Relaxed structures: Fe

In pure Fe, one Fe atom in 36 was replaced by Al, Cr or Cu. All runs used one cell of 36 atoms, in which the atoms and the lattice relaxed.

Fe (P63/mmc), relaxed in PBEsol:
{"group": "P6_3/mmc", "cell": {"a": 2.428, "c": 3.844}, "sites": [["Fe", "2c", "1/3", "2/3", 0.25]]}

Al substituting for Fe in Fe (P63/mmc), 1 in 36, spin-polarized, relaxed in PBEsol (doubtful):
{"group": "P-6m2", "cell": {"a": 7.311, "c": 7.763}, "sites": [["Al", "1a", 0, 0, 0], ["Fe", "1b", 0, 0, 0.5], ["Fe", "1c", "1/3", "2/3", 0], ["Fe", "1d", "1/3", "2/3", 0.5], ["Fe", "1e", "2/3", "1/3", 0], ["Fe", "1f", "2/3", "1/3", 0.5], ["Fe", "6l", 0.3401, 0.001, 0], ["Fe", "6m", 0.3356, 0.0012, 0.5], ["Fe", "6n", 0.1098, 0.5549, 0.2505], ["Fe", "6n", 0.1132, 0.2265, 0.2566], ["Fe", "6n", 0.4434, 0.2217, 0.2505]]}

Cr substituting for Fe in Fe (P63/mmc), 1 in 36, spin-polarized, relaxed in PBEsol (doubtful):
{"group": "P-6m2", "cell": {"a": 7.294, "c": 7.707}, "sites": [["Cr", "1a", 0, 0, 0], ["Fe", "1b", 0, 0, 0.5], ["Fe", "1c", "1/3", "2/3", 0], ["Fe", "1d", "1/3", "2/3", 0.5], ["Fe", "1e", "2/3", "1/3", 0], ["Fe", "1f", "2/3", "1/3", 0.5], ["Fe", "6l", 0.3346, 0.0005, 0], ["Fe", "6m", 0.3345, 0.0011, 0.5], ["Fe", "6n", 0.111, 0.5555, 0.2501], ["Fe", "6n", 0.1115, 0.2231, 0.2514], ["Fe", "6n", 0.4437, 0.2218, 0.2495]]}

Cu substituting for Fe in Fe (P63/mmc), 1 in 36, spin-polarized, relaxed in PBEsol (doubtful):
{"group": "P-6m2", "cell": {"a": 7.298, "c": 7.739}, "sites": [["Cu", "1a", 0, 0, 0], ["Fe", "1b", 0, 0, 0.5], ["Fe", "1c", "1/3", "2/3", 0], ["Fe", "1d", "1/3", "2/3", 0.5], ["Fe", "1e", "2/3", "1/3", 0], ["Fe", "1f", "2/3", "1/3", 0.5], ["Fe", "6l", 0.338, 0.0002, 0], ["Fe", "6m", 0.0001, 0.3347, 0.5], ["Fe", "6n", 0.1103, 0.5551, 0.2506], ["Fe", "6n", 0.1125, 0.225, 0.2543], ["Fe", "6n", 0.4437, 0.2219, 0.2507]]}
